Relaxed structures: CrAu3

In CrAu3, every Au atom was replaced by Ni, Cu, Rh or Pt. Each began in the structure of CrAu3, and the atoms and the lattice relaxed within its symmetry.

CrAu3 (Pm-3m), spin-polarized, relaxed in rVV10 (our DFT code):
{"group": "Pm-3m", "cell": {"a": 4.15}, "sites": [["Au", "3c", 0, 0.5, 0.5], ["Cr", "1a", 0, 0, 0]]}

CrNi3 (Pm-3m), spin-polarized, relaxed in rVV10 (our DFT code):
{"group": "Pm-3m", "cell": {"a": 3.567}, "sites": [["Cr", "1a", 0, 0, 0], ["Ni", "3c", 0, 0.5, 0.5]]}

CrCu3 (Pm-3m), spin-polarized, not the ground state, relaxed in rVV10 (our DFT code):
{"group": "Pm-3m", "cell": {"a": 3.735}, "sites": [["Cr", "1a", 0, 0, 0], ["Cu", "3c", 0, 0.5, 0.5]]}

CrRh3 (Pm-3m), spin-polarized, relaxed in rVV10 (our DFT code):
{"group": "Pm-3m", "cell": {"a": 3.82}, "sites": [["Cr", "1a", 0, 0, 0], ["Rh", "3c", 0, 0.5, 0.5]]}

CrPt3 (Pm-3m), spin-polarized, relaxed in rVV10 (our DFT code):
{"group": "Pm-3m", "cell": {"a": 3.948}, "sites": [["Cr", "1a", 0, 0, 0], ["Pt", "3c", 0, 0.5, 0.5]]}

CrPt3 (Pm-3m), held on the lattice of CrAu3, spin-polarized, relaxed in r2SCAN (our DFT code):
{"group": "Pm-3m", "cell": {"a": 4.089}, "sites": [["Cr", "1a", 0, 0, 0], ["Pt", "3c", 0, 0.5, 0.5]]}

CrPt3 (Pm-3m), held on the lattice of CrAu3, spin-polarized, relaxed in PBEsol (VASP):
{"group": "Pm-3m", "cell": {"a": 4.042}, "sites": [["Cr", "1a", 0, 0, 0], ["Pt", "3c", 0, 0.5, 0.5]]}

CrPt3 (Pm-3m), held on the lattice of CrAu3, spin-polarized, relaxed in rVV10 (our DFT code):
{"group": "Pm-3m", "cell": {"a": 4.151}, "sites": [["Cr", "1a", 0, 0, 0], ["Pt", "3c", 0, 0.5, 0.5]]}

CrPt3 (Pm-3m), held on the lattice of CrAu3, spin-polarized, relaxed in HSE06 (our DFT code):
{"group": "Pm-3m", "cell": {"a": 4.1}, "sites": [["Cr", "1a", 0, 0, 0], ["Pt", "3c", 0, 0.5, 0.5]]}
